Relaxed structures: MoO3

A uniaxial stress strained MoO3 along [100]. Positive strain is tensile. The atoms and the rest of the lattice relaxed, so that the only stress is the imposed one.

MoO3 (Cmcm), unstable to distortion according to a learned potential, relaxed in r2SCAN+rVV10 (VASP):
{"group": "Cmcm", "cell": {"a": 3.749, "b": 13.962, "c": 3.733}, "sites": [["Mo", "4c", 0, 0.1063, 0.25], ["O", "4c", 0, 0.0694, 0.75], ["O", "4c", 0, 0.2258, 0.25], ["O", "4c", 0, 0.4147, 0.75]]}

MoO3 (Cmcm), -2% uniaxial strain along [100], relaxed in r2SCAN+rVV10 (VASP):
{"group": "Cmcm", "cell": {"a": 3.674, "b": 14.045, "c": 3.746}, "sites": [["Mo", "4c", 0, 0.1065, 0.75], ["O", "4c", 0, 0.0713, 0.25], ["O", "4c", 0, 0.2253, 0.75], ["O", "4c", 0, 0.4193, 0.25]]}

MoO3 (Cmcm), -2% uniaxial strain along [100], relaxed in rev-vdW-DF2 (VASP):
{"group": "Cmcm", "cell": {"a": 3.692, "b": 14.529, "c": 3.761}, "sites": [["Mo", "4c", 0, 0.1036, 0.25], ["O", "4c", 0, 0.0697, 0.75], ["O", "4c", 0, 0.2192, 0.25], ["O", "4c", 0, 0.4211, 0.75]]}

MoO3 (Cmcm), -1% uniaxial strain along [100], relaxed in r2SCAN+rVV10 (VASP):
{"group": "Cmcm", "cell": {"a": 3.712, "b": 13.995, "c": 3.74}, "sites": [["Mo", "4c", 0, 0.1064, 0.25], ["O", "4c", 0, 0.0702, 0.75], ["O", "4c", 0, 0.2256, 0.25], ["O", "4c", 0, 0.4168, 0.75]]}

MoO3 (Cmcm), -1% uniaxial strain along [100], relaxed in rev-vdW-DF2 (VASP):
{"group": "Cmcm", "cell": {"a": 3.73, "b": 14.461, "c": 3.754}, "sites": [["Mo", "4c", 0, 0.1036, 0.25], ["O", "4c", 0, 0.0686, 0.75], ["O", "4c", 0, 0.2197, 0.25], ["O", "4c", 0, 0.4186, 0.75]]}

MoO3 (Cmcm), +1% uniaxial strain along [100], relaxed in r2SCAN+rVV10 (VASP):
{"group": "Cmcm", "cell": {"a": 3.787, "b": 13.945, "c": 3.727}, "sites": [["Mo", "4c", 0, 0.1063, 0.75], ["O", "4c", 0, 0.0687, 0.25], ["O", "4c", 0, 0.2259, 0.75], ["O", "4c", 0, 0.413, 0.25]]}

MoO3 (Cmcm), +1% uniaxial strain along [100], relaxed in rev-vdW-DF2 (VASP):
{"group": "Cmcm", "cell": {"a": 3.805, "b": 14.385, "c": 3.741}, "sites": [["Mo", "4c", 0, 0.1036, 0.75], ["O", "4c", 0, 0.0672, 0.25], ["O", "4c", 0, 0.2203, 0.75], ["O", "4c", 0, 0.4148, 0.25]]}

MoO3 (Cmcm), +2% uniaxial strain along [100], relaxed in r2SCAN+rVV10 (VASP):
{"group": "Cmcm", "cell": {"a": 3.824, "b": 13.935, "c": 3.72}, "sites": [["Mo", "4c", 0, 0.1063, 0.75], ["O", "4c", 0, 0.0682, 0.25], ["O", "4c", 0, 0.226, 0.75], ["O", "4c", 0, 0.4115, 0.25]]}

MoO3 (Cmcm), +2% uniaxial strain along [100], relaxed in rev-vdW-DF2 (VASP):
{"group": "Cmcm", "cell": {"a": 3.843, "b": 14.363, "c": 3.736}, "sites": [["Mo", "4c", 0, 0.1037, 0.25], ["O", "4c", 0, 0.0668, 0.75], ["O", "4c", 0, 0.2205, 0.25], ["O", "4c", 0, 0.4133, 0.75]]}

MoO3 (Cmcm), +2% uniaxial strain along [100], other dimensions held, relaxed in r2SCAN+rVV10 (VASP):
{"group": "Cmcm", "cell": {"a": 3.824, "b": 13.962, "c": 3.733}, "sites": [["Mo", "4c", 0, 0.1057, 0.75], ["O", "4c", 0, 0.0683, 0.25], ["O", "4c", 0, 0.2252, 0.75], ["O", "4c", 0, 0.412, 0.25]]}

MoO3 (Cmcm), +2% uniaxial strain along [100], other dimensions held, relaxed in rev-vdW-DF2 (VASP):
{"group": "Cmcm", "cell": {"a": 3.843, "b": 14.417, "c": 3.748}, "sites": [["Mo", "4c", 0, 0.1029, 0.25], ["O", "4c", 0, 0.0667, 0.75], ["O", "4c", 0, 0.2194, 0.25], ["O", "4c", 0, 0.414, 0.75]]}
